Relaxed structures: ZrNbW4

In ZrNbW4, one W atom in 16 was replaced by Fe or Hf. All runs used one cell of 24 atoms, in which the atoms and the lattice relaxed.

Fe substituting for W in ZrNbW4 (F-43m), 1 in 16, relaxed in r2SCAN:
{"group": "R3m", "cell": {"a": 10.645, "c": 12.957}, "sites": [["Fe", "3a", 0, 0, 0.6259], ["Nb", "3a", 0, 0, 0.2523], ["Nb", "9b", 0.1679, 0.3359, 0.583], ["W", "9b", 0.0002, 0.5001, 0.6248], ["W", "9b", 0.0825, 0.1649, 0.7877], ["W", "9b", 0.1641, 0.082, 0.462], ["W", "18c", 0, 0.2511, 0.1251], ["Zr", "3a", 0, 0, 0.9988], ["Zr", "9b", 0, 0.5, 0.9999]]}

Fe substituting for W in ZrNbW4 (F-43m), 1 in 16, relaxed in PBEsol:
{"group": "R3m", "cell": {"a": 10.579, "c": 12.88}, "sites": [["Fe", "3a", 0, 0, 0.6257], ["Nb", "3a", 0, 0, 0.2522], ["Nb", "9b", 0.1677, 0.3355, 0.5831], ["W", "9b", 0.0003, 0.5001, 0.6248], ["W", "9b", 0.0825, 0.165, 0.7874], ["W", "9b", 0.1641, 0.0821, 0.4622], ["W", "18c", 0.0823, 0.4156, 0.7918], ["Zr", "3a", 0, 0, 0.9989], ["Zr", "9b", 0.0001, 0.5, 0.9999]]}

Fe substituting for W in ZrNbW4 (F-43m), 1 in 16, relaxed in HSE06:
{"group": "R3m", "cell": {"a": 10.623, "c": 12.916}, "sites": [["Fe", "3a", 0, 0, 0.6266], ["Nb", "3a", 0, 0, 0.2526], ["Nb", "9b", 0.1685, 0.337, 0.5828], ["W", "9b", 0.0004, 0.5002, 0.6248], ["W", "9b", 0.0825, 0.165, 0.7874], ["W", "9b", 0.1641, 0.082, 0.4621], ["W", "18c", 0.0001, 0.251, 0.1251], ["Zr", "3a", 0, 0, 0.9983], ["Zr", "9b", 0.0007, 0.5004, 0.0002]]}

Hf substituting for W in ZrNbW4 (F-43m), 1 in 16, relaxed in r2SCAN:
{"group": "R3m", "cell": {"a": 10.676, "c": 13.233}, "sites": [["Hf", "3a", 0, 0, 0.6249], ["Nb", "3a", 0, 0, 0.2481], ["Nb", "9b", 0.1679, 0.3358, 0.5828], ["W", "9b", 0.0838, 0.1676, 0.7955], ["W", "9b", 0.1668, 0.3336, 0.9583], ["W", "9b", 0.1676, 0.0838, 0.4548], ["W", "18c", 0.0838, 0.417, 0.7918], ["Zr", "3a", 0, 0, 0.0017], ["Zr", "9b", 0.0013, 0.5006, 0]]}

Hf substituting for W in ZrNbW4 (F-43m), 1 in 16, relaxed in PBEsol:
{"group": "R3m", "cell": {"a": 10.614, "c": 13.141}, "sites": [["Hf", "3a", 0, 0, 0.6249], ["Nb", "3a", 0, 0, 0.2483], ["Nb", "9b", 0.1679, 0.3357, 0.5829], ["W", "9b", 0.0838, 0.1675, 0.7953], ["W", "9b", 0.1668, 0.3336, 0.9583], ["W", "9b", 0.1674, 0.0837, 0.455], ["W", "18c", 0.0837, 0.4169, 0.7918], ["Zr", "3a", 0, 0, 0.0016], ["Zr", "9b", 0.0014, 0.5007, 0]]}

Hf substituting for W in ZrNbW4 (F-43m), 1 in 16, relaxed in HSE06:
{"group": "R3m", "cell": {"a": 10.651, "c": 13.214}, "sites": [["Hf", "3a", 0, 0, 0.6249], ["Nb", "3a", 0, 0, 0.2481], ["Nb", "9b", 0.1681, 0.3362, 0.5828], ["W", "9b", 0.0838, 0.1677, 0.7957], ["W", "9b", 0.1668, 0.3337, 0.9584], ["W", "9b", 0.1676, 0.0838, 0.4546], ["W", "18c", 0.0838, 0.4171, 0.7918], ["Zr", "3a", 0, 0, 0.0018], ["Zr", "9b", 0.0015, 0.5007, 0]]}
